Crystal record: Ta8ZrNb3 (C2/m)

This crystal was modelled from Ta2Nb (I4/mmm) by replacing 25% of the Nb by Zr in an ordered pattern.

How was it computed?
The geometry is from PBEsol (420 eV cutoff) under symmetry constraints. Values from the hybrid HSE06 and the machine-learned potential PET-OMAD-S follow a separate relaxation.

Computing times, on virtual CPUs of a shared Intel Xeon server
Method | k-points | One run
PBEsol | 7×5×5 | 3.9 min on 1 CPU
r2SCAN | 7×5×5 | 3.7 min on 1 CPU
HSE06 | 7×5×5 | 3.1 min on 8 CPUs
PET-OMAD-S | n/a | under 1 s on 1 CPU
One run is the wall time to compute the 12-atom cell from scratch, at fixed geometry with those k-points, plus any analysis of its bands, orbitals and charges, which differs between methods.

HSE06 tends to make a metal's bands too wide and its moments too large, so a GGA is often nearer to measurement. The density of states is a broadened average over interpolated bands, and can be 20% or more from the value at the Fermi level itself. The k-mesh alone can make changes of about 3% in the density of states, so its trend here is hardly resolved.

Where are the atoms?
The crystal is monoclinic (C2/m). Its primitive cell in extended XYZ format, in Å:
12
Lattice="1.6534 1.6534 -4.9542 -0.0027 -6.5943 0.0055 -6.5943 -0.0027 0.0055" pbc="T T T"
Zr 0 0 0
Nb -3.297 -0.001 0.003
Nb -0.001 -3.297 0.003
Nb -3.298 -3.298 0.005
Ta -1.679 -1.679 -1.644
Ta -4.916 -1.681 -1.662
Ta -1.681 -4.916 -1.662
Ta -4.916 -4.916 -1.676
Ta -0.027 -3.263 -3.281
Ta -3.265 -3.265 -3.299
Ta -0.027 -0.027 -3.267
Ta -3.263 -0.027 -3.281

What does the calculation predict?
Formation energy (eV/atom): PBEsol gives 0.040, HSE06 gives 0.047, PET-OMAD-S gives 0.034
Volume per atom (Å³): PBEsol gives 17.94, HSE06 gives 18.40, PET-OMAD-S gives 17.90
Bulk modulus (GPa): PBEsol gives 186, PET-OMAD-S gives 157
Density of states within 0.4 eV of E_F (states/eV per atom): PBEsol gives 1.38, HSE06 gives 1.14

It has no band gap in PBEsol, and the states at the Fermi level are mainly Ta d and Nb d. It has none in HSE06 either.

What is known of its stability?
At 0 K, PBEsol finds no imaginary vibration at the zone centre. In PBEsol it is unstable against its elements.